Relaxed structures: ZrHfSi2

In ZrHfSi2, one Si atom in 16 (next to 3 Hf, 2 Si and 4 Zr) was replaced by Ga, Ge or In. All runs used one cell of 32 atoms, in which the atoms and the lattice relaxed.

Ga substituting for Si (next to 3 Hf, 2 Si and 4 Zr) in ZrHfSi2 (P21/m), 1 in 16, relaxed in PBEsol:
32
Lattice="-5.2426 0 6.8973 5.2643 0 6.9142 -5.2534 7.5259 -0.0084" pbc="T T T"
Si -1.883 2.822 0.275
Hf -4.593 6.585 1.202
Zr -1.958 0.943 2.227
Zr -1.958 4.702 2.227
Si -4.52 4.701 3.15
Si 0.733 0.94 3.155
Si -0.726 2.822 3.744
Si -5.975 6.584 3.739
Zr -3.261 2.822 4.673
Zr -3.281 6.589 4.666
Hf -0.648 0.944 5.694
Hf -5.894 4.728 5.709
Hf -0.648 4.701 5.694
Si -3.348 0.94 6.608
Si 1.902 0.938 6.62
Si -3.348 4.704 6.608
Si -1.871 2.822 7.206
Si -7.131 6.584 7.184
Si -1.877 6.586 7.193
Hf -4.58 2.822 8.105
Hf 0.684 2.822 8.098
Hf -4.582 6.585 8.107
Zr -1.961 0.919 9.12
Zr -1.961 4.725 9.12
Si 0.744 0.943 10.064
Si -4.51 4.704 10.052
Si -5.964 6.587 10.644
Ga -0.742 2.822 10.666
Zr -3.311 2.822 11.589
Zr -3.27 6.581 11.571
Hf -0.63 0.917 12.624
Si -3.34 4.706 13.517

Ge substituting for Si (next to 3 Hf, 2 Si and 4 Zr) in ZrHfSi2 (P21/m), 1 in 16, relaxed in PBEsol:
32
Lattice="-5.2365 0 6.8833 5.2583 0 6.9003 -5.2474 7.5409 -0.0085" pbc="T T T"
Si -1.887 2.828 0.284
Hf -4.589 6.602 1.195
Zr -1.951 0.943 2.224
Zr -1.951 4.712 2.224
Si 0.735 0.943 3.144
Si -4.495 4.732 3.128
Si -0.724 2.828 3.743
Si -5.968 6.599 3.737
Zr -3.273 2.828 4.656
Zr -3.279 6.603 4.657
Hf -0.649 0.944 5.685
Hf -5.89 4.732 5.694
Hf -0.649 4.712 5.685
Si -3.346 0.943 6.592
Si 1.899 0.942 6.608
Si -3.346 4.713 6.592
Si -1.877 2.828 7.181
Si -7.127 6.599 7.171
Si -1.879 6.598 7.179
Hf -4.576 2.828 8.088
Hf 0.673 2.828 8.094
Hf -4.578 6.595 8.087
Zr -1.951 0.928 9.107
Zr -1.951 4.728 9.107
Si 0.763 0.924 10.029
Si -4.501 4.712 10.028
Si -5.957 6.598 10.628
Ge -0.747 2.828 10.657
Zr -3.268 6.593 11.549
Zr -3.301 2.828 11.563
Hf -0.632 0.924 12.595
Si -3.338 4.714 13.491

In substituting for Si (next to 3 Hf, 2 Si and 4 Zr) in ZrHfSi2 (P21/m), 1 in 16, relaxed in PBEsol:
32
Lattice="-5.2659 0 6.9236 5.2847 0 6.9384 -5.2753 7.5719 -0.0074" pbc="T T T"
Si -1.886 2.839 0.262
Hf -4.616 6.637 1.198
Zr -1.954 0.951 2.223
Zr -1.954 4.728 2.223
Si -4.5 4.775 3.144
Si 0.733 0.948 3.165
Si -0.739 2.839 3.748
Si -6.001 6.632 3.753
Zr -3.248 2.839 4.689
Zr -3.293 6.64 4.688
Hf -0.656 0.955 5.717
Hf -0.656 4.724 5.717
Hf -5.907 4.814 5.779
Si -3.356 0.95 6.624
Si -3.356 4.729 6.624
Si 1.911 0.937 6.652
Si -1.874 2.839 7.249
Si -7.17 6.628 7.21
Si -1.895 6.623 7.217
Hf -4.6 2.839 8.131
Hf 0.702 2.839 8.113
Hf -4.607 6.614 8.129
Zr -1.994 0.877 9.124
Zr -1.994 4.802 9.124
Si 0.785 0.904 10.082
Si -4.533 4.731 10.088
In -0.786 2.839 10.729
Si -5.991 6.619 10.684
Zr -3.284 6.611 11.619
Zr -3.409 2.839 11.674
Hf -0.623 0.865 12.717
Si -3.355 4.742 13.576
